Relaxed structures: Ca3Ga2Ge4

Films of Ca3Ga2Ge4 with (010) faces were cut to different thicknesses. Each has the bulk's composition, and bare surfaces. Indices refer to the conventional cell of the ordered crystal (C2/m). The in-plane lattice was held at the bulk's, and all atoms relaxed.

The (010) surface of Ca3Ga2Ge4 (C2/m), 4.1 Å film, relaxed in r2SCAN:
18
Lattice="8.7254 -0.06 0 -4.1052 11.298 0 0 0 15.038" pbc="T T F"
Ca 5.281 2.085 6.075
Ca -0.66 9.153 6.075
Ga 2.156 2.32 6.21
Ga 2.464 8.918 6.21
Ge -0.489 2.816 6.416
Ge 5.109 8.422 6.416
Ge 3.245 4.588 6.754
Ge 1.375 6.65 6.754
Ca -2.053 5.649 7.216
Ca 0 0 7.822
Ge 3.428 1.001 8.284
Ge 1.192 10.237 8.284
Ge 7.162 2.773 8.622
Ge -2.541 8.465 8.622
Ga 4.517 3.269 8.828
Ga 0.103 7.969 8.828
Ca 1.392 3.504 8.963
Ca 3.228 7.734 8.963

The (010) surface of Ca3Ga2Ge4 (C2/m), 4.1 Å film, relaxed in PBEsol:
18
Lattice="8.6496 0.0081 0 -3.9832 11.0156 0 0 0 15.038" pbc="T T F"
Ca 5.322 1.876 6.151
Ga 2.197 2.216 6.245
Ga 2.47 8.808 6.245
Ca -0.655 9.147 6.151
Ge -0.42 2.753 6.413
Ge 5.086 8.271 6.413
Ge 3.29 4.533 6.67
Ge 1.376 6.491 6.67
Ca -1.992 5.508 7.091
Ca 0 0 7.947
Ge 3.368 0.983 8.368
Ge 1.298 10.04 8.368
Ge 7.078 2.763 8.625
Ge -2.412 8.261 8.625
Ga 4.461 3.3 8.793
Ga 0.205 7.723 8.793
Ca 1.336 3.639 8.887
Ca 3.33 7.384 8.887

The (010) surface of Ca3Ga2Ge4 (C2/m), 6.1 Å film, relaxed in r2SCAN:
27
Lattice="8.7254 -0.06 0 -4.1052 11.298 0 0 0 17.076" pbc="T T F"
Ge -0.191 2.653 6.345
Ge 3.882 4.172 6.312
Ge 0.738 7.066 6.312
Ge 4.811 8.585 6.345
Ca 5.669 1.524 6.354
Ca -2.053 5.649 6.382
Ca -1.049 9.714 6.354
Ga 2.387 2.159 6.464
Ga 2.233 9.079 6.464
Ca 0 0 8.538
Ge 3.3 0.653 8.538
Ge 7.435 2.766 8.538
Ga 4.628 3.468 8.538
Ca 1.259 4.419 8.538
Ca 3.362 6.819 8.538
Ga -0.008 7.77 8.538
Ge -2.815 8.472 8.538
Ge 1.32 10.585 8.538
Ga 2.387 2.159 10.612
Ga 2.233 9.079 10.612
Ca 5.669 1.524 10.722
Ge -0.191 2.653 10.731
Ca -2.053 5.649 10.694
Ge 4.811 8.585 10.731
Ca -1.049 9.714 10.722
Ge 3.882 4.172 10.764
Ge 0.738 7.066 10.764

The (010) surface of Ca3Ga2Ge4 (C2/m), 6.1 Å film, relaxed in PBEsol:
27
Lattice="8.6496 0.0081 0 -3.9832 11.0156 0 0 0 17.076" pbc="T T F"
Ge -0.235 2.667 6.344
Ge 3.752 4.248 6.303
Ge 0.914 6.776 6.303
Ge 4.902 8.357 6.344
Ca 5.571 1.538 6.364
Ca -1.992 5.508 6.423
Ca -0.905 9.486 6.364
Ga 2.352 2.141 6.458
Ga 2.314 8.883 6.458
Ca 0 0 8.538
Ge 3.233 0.68 8.538
Ge 7.273 2.78 8.538
Ga 4.437 3.39 8.538
Ca 1.205 4.368 8.538
Ca 3.461 6.656 8.538
Ga 0.229 7.634 8.538
Ge -2.607 8.244 8.538
Ge 1.434 10.343 8.538
Ga 2.352 2.141 10.618
Ga 2.314 8.883 10.618
Ca 5.571 1.538 10.712
Ge -0.235 2.667 10.732
Ca -1.992 5.508 10.653
Ge 4.902 8.357 10.732
Ca -0.905 9.486 10.712
Ge 3.752 4.248 10.773
Ge 0.914 6.776 10.773

The (010) surface of Ca3Ga2Ge4 (C2/m), 8.2 Å film, relaxed in r2SCAN:
36
Lattice="8.7254 -0.06 0 -4.1052 11.298 0 0 0 19.114" pbc="T T F"
Ge -0.697 2.727 6.295
Ge 5.317 8.511 6.295
Ge 3.236 4.654 6.439
Ge 1.384 6.584 6.439
Ca -2.053 5.649 6.506
Ca 5.485 1.483 6.61
Ga 1.746 2.696 6.582
Ga 2.874 8.542 6.582
Ca -0.864 9.755 6.61
Ca 0 0 8.156
Ge 2.944 1.179 8.212
Ge 1.676 10.059 8.212
Ge 7.064 3.323 8.561
Ga 4.36 3.539 8.59
Ga 0.26 7.699 8.59
Ge -2.444 7.915 8.561
Ca 1.031 4.487 8.864
Ca 3.589 6.751 8.864
Ca 5.642 1.102 10.25
Ca -1.022 10.136 10.25
Ga 2.312 2.05 10.524
Ga 2.308 9.188 10.524
Ge -0.392 2.266 10.553
Ge 5.012 8.972 10.553
Ge 3.728 4.41 10.902
Ge 0.892 6.828 10.902
Ca -2.053 5.649 10.958
Ga 4.926 2.893 12.532
Ca 1.188 4.106 12.504
Ca 3.432 7.132 12.504
Ga -0.306 8.345 12.532
Ca 0 0 12.608
Ge 3.436 0.935 12.675
Ge 1.184 10.303 12.675
Ge 7.369 2.862 12.819
Ge -2.749 8.376 12.819

The (010) surface of Ca3Ga2Ge4 (C2/m), 8.2 Å film, relaxed in PBEsol:
36
Lattice="8.6496 0.0081 0 -3.9832 11.0156 0 0 0 19.114" pbc="T T F"
Ge -0.618 2.627 6.291
Ge 5.284 8.397 6.291
Ge 3.319 4.624 6.371
Ge 1.347 6.4 6.371
Ga 1.852 2.615 6.494
Ca -1.992 5.508 6.491
Ga 2.814 8.409 6.494
Ca 5.464 1.475 6.579
Ca -0.798 9.549 6.579
Ca 0 0 8.228
Ge 2.965 1.161 8.258
Ge 1.702 9.863 8.258
Ge 7.044 3.27 8.536
Ga 4.357 3.517 8.546
Ga 0.309 7.507 8.546
Ge -2.378 7.754 8.536
Ca 1.103 4.324 8.829
Ca 3.564 6.699 8.829
Ca 5.555 1.192 10.285
Ca -0.889 9.832 10.285
Ga 2.3 1.999 10.568
Ge -0.386 2.246 10.578
Ge 5.053 8.778 10.578
Ga 2.366 9.025 10.568
Ge 3.693 4.355 10.856
Ca -1.992 5.508 10.886
Ge 0.973 6.668 10.856
Ca 1.194 4.041 12.535
Ca 3.472 6.983 12.535
Ca 0 0 12.623
Ga 4.806 2.901 12.62
Ga -0.139 8.123 12.62
Ge 3.339 0.892 12.743
Ge 1.328 10.132 12.743
Ge 7.276 2.889 12.823
Ge -2.609 8.135 12.823
